Relaxed structures: AuCu4NiSn2

In AuCu4NiSn2, every Cu atom was replaced by Co, Pd or Ag. Each began in the structure of AuCu4NiSn2, and the atoms and the lattice relaxed within its symmetry.

AuAg4NiSn2 (Amm2), held on the lattice of AuCu4NiSn2, relaxed in PBEsol (VASP):
{"group": "Amm2", "cell": {"a": 4.305, "b": 5.608, "c": 9.587}, "sites": [["Ag", "4d", 0, 0.2404, 0.0821], ["Ag", "4e", 0.5, 0.2492, 0.9205], ["Au", "2a", 0, 0, 0.8327], ["Ni", "2b", 0.5, 0, 0.1725], ["Sn", "2a", 0, 0, 0.3236], ["Sn", "2b", 0.5, 0, 0.666]]}
